Orthorhombic Ti2S3Te from first principles

This crystal was built from Sn2S3Se (Pmn21) by replacing Se by Te, then replacing Sn by Ti.

We optimised the atoms and lattice with plane-wave rVV10 in our DFT code, keeping the symmetry. For comparison we relaxed it with r2SCAN+rVV10 (our DFT code).

Computing times, on virtual CPUs of a shared AMD EPYC server
Method | k-points | One run
rVV10 (our DFT code) | 9×5×3 | 56 s on 1 CPU
OFR2 (VASP) | 9×5×3 | not given
r2SCAN+rVV10 (our DFT code) | 9×5×3 | 54 s on 1 CPU
HSE06 (our DFT code) | 5×3×2 | 75 s on 2 CPUs
One run is the wall time to compute the 12-atom cell from scratch, at fixed geometry with those k-points, plus any analysis of its bands, orbitals and charges, which differs between methods.

The formation energy's elemental references include the S8 molecule. The density of states is a broadened average over interpolated bands, and can be 20% or more from the value at the Fermi level itself. The geometry comes from the rVV10 functional, which tends to make lattice constants too large, by up to about 3%.

The crystal is orthorhombic (Pmn21). Its primitive cell in POSCAR format:
Ti2S3Te
1.0
3.4662 0 0
0 6.1228 0
0 0 12.7561
S Te Ti
6 2 4
Direct
0 0.067 0.6062
0.5 0.933 0.1062
0 0.7626 0.8844
0.5 0.2374 0.3844
0 0.7291 0.3904
0.5 0.2709 0.8904
0 0.4284 0.1451
0.5 0.5716 0.6451
0 0.087 0.9924
0.5 0.913 0.4924
0 0.3901 0.4925
0.5 0.6099 0.9925

Property | Method and value
Formation energy (eV/atom) | rVV10 gives −1.246, r2SCAN+rVV10 gives −1.404
Volume per atom (Å³) | rVV10 gives 22.56, r2SCAN+rVV10 gives 22.25
Bulk modulus (GPa) | rVV10 gives 33, r2SCAN+rVV10 gives 31
Density of states within 0.4 eV of E_F (states/eV per atom) | rVV10 gives 0.43, r2SCAN+rVV10 gives 0.35
Shear modulus (GPa) | rVV10 gives 14, r2SCAN+rVV10 gives 16
Highest phonon at Γ (cm⁻¹) | rVV10 gives 359, r2SCAN+rVV10 gives 382

It has no band gap in rVV10, and the states at the Fermi level are mainly Ti d.

At 0 K, rVV10 finds no imaginary vibration at the zone centre.